Relaxed structures: Au2CuInSn4

In Au2CuInSn4, every Cu atom was replaced by Pd or Ag. Each began in the structure of Au2CuInSn4, and the atoms and the lattice relaxed within its symmetry.

Au2CuInSn4 (P2/m), relaxed in PBEsol (VASP):
{"group": "P2/m", "cell": {"a": 5.429, "b": 4.344, "c": 7.759, "beta": 91.78}, "sites": [["Au", "1a", 0, 0, 0], ["Au", "1h", 0.5, 0.5, 0.5], ["Cu", "1d", 0.5, 0, 0], ["In", "1f", 0, 0.5, 0.5], ["Sn", "2m", 0.2966, 0, 0.3066], ["Sn", "2n", 0.2707, 0.5, 0.8522]]}

Au2CuInSn4 (P2/m), relaxed in rev-vdW-DF2 (CP2K):
{"group": "P2/m", "cell": {"a": 5.52, "b": 4.463, "c": 7.994, "beta": 91.96}, "sites": [["Au", "1a", 0, 0, 0], ["Au", "1h", 0.5, 0.5, 0.5], ["Cu", "1d", 0.5, 0, 0], ["In", "1f", 0, 0.5, 0.5], ["Sn", "2m", 0.2984, 0, 0.3064], ["Sn", "2n", 0.2666, 0.5, 0.852]]}

Au2PdInSn4 (P2/m), relaxed in PBEsol (VASP):
{"group": "P2/m", "cell": {"a": 5.528, "b": 4.326, "c": 7.764, "beta": 92.41}, "sites": [["Au", "1a", 0, 0, 0], ["Au", "1h", 0.5, 0.5, 0.5], ["In", "1f", 0, 0.5, 0.5], ["Pd", "1d", 0.5, 0, 0], ["Sn", "2m", 0.2955, 0, 0.3092], ["Sn", "2n", 0.2658, 0.5, 0.8491]]}

Au2PdInSn4 (P2/m), relaxed in rev-vdW-DF2 (CP2K):
{"group": "P2/m", "cell": {"a": 5.626, "b": 4.44, "c": 7.988, "beta": 92.55}, "sites": [["Au", "1a", 0, 0, 0], ["Au", "1h", 0.5, 0.5, 0.5], ["In", "1f", 0, 0.5, 0.5], ["Pd", "1d", 0.5, 0, 0], ["Sn", "2m", 0.2974, 0, 0.3088], ["Sn", "2n", 0.262, 0.5, 0.8497]]}

Au2AgInSn4 (P2/m), unstable to distortion according to a learned potential, relaxed in PBEsol (VASP):
{"group": "P2/m", "cell": {"a": 5.56, "b": 4.376, "c": 7.856, "beta": 91.94}, "sites": [["Ag", "1d", 0.5, 0, 0], ["Au", "1a", 0, 0, 0], ["Au", "1h", 0.5, 0.5, 0.5], ["In", "1f", 0, 0.5, 0.5], ["Sn", "2m", 0.2864, 0, 0.3169], ["Sn", "2n", 0.2481, 0.5, 0.8422]]}

Au2AgInSn4 (P2/m), unstable to distortion according to a learned potential, relaxed in rev-vdW-DF2 (CP2K):
{"group": "P2/m", "cell": {"a": 5.658, "b": 4.495, "c": 8.087, "beta": 92.13}, "sites": [["Ag", "1d", 0.5, 0, 0], ["Au", "1a", 0, 0, 0], ["Au", "1h", 0.5, 0.5, 0.5], ["In", "1f", 0, 0.5, 0.5], ["Sn", "2m", 0.287, 0, 0.3172], ["Sn", "2n", 0.2433, 0.5, 0.8426]]}

Au2AgInSn4 (P2/m), held on the lattice of Au2CuInSn4, relaxed in r2SCAN (VASP):
{"group": "P2/m", "cell": {"a": 5.491, "b": 4.376, "c": 7.779, "beta": 91.82}, "sites": [["Ag", "1d", 0.5, 0, 0], ["Au", "1a", 0, 0, 0], ["Au", "1h", 0.5, 0.5, 0.5], ["In", "1f", 0, 0.5, 0.5], ["Sn", "2m", 0.2824, 0, 0.3189], ["Sn", "2n", 0.2497, 0.5, 0.8414]]}

Au2AgInSn4 (P2/m), held on the lattice of Au2CuInSn4, relaxed in PBEsol (VASP):
{"group": "P2/m", "cell": {"a": 5.429, "b": 4.345, "c": 7.758, "beta": 91.8}, "sites": [["Ag", "1d", 0.5, 0, 0], ["Au", "1a", 0, 0, 0], ["Au", "1h", 0.5, 0.5, 0.5], ["In", "1f", 0, 0.5, 0.5], ["Sn", "2m", 0.2823, 0, 0.3176], ["Sn", "2n", 0.2501, 0.5, 0.8411]]}

Au2AgInSn4 (P2/m), held on the lattice of Au2CuInSn4, relaxed in rev-vdW-DF2 (CP2K):
{"group": "P2/m", "cell": {"a": 5.521, "b": 4.464, "c": 7.99, "beta": 91.91}, "sites": [["Ag", "1d", 0.5, 0, 0], ["Au", "1a", 0, 0, 0], ["Au", "1h", 0.5, 0.5, 0.5], ["In", "1f", 0, 0.5, 0.5], ["Sn", "2m", 0.2833, 0, 0.3177], ["Sn", "2n", 0.246, 0.5, 0.8414]]}
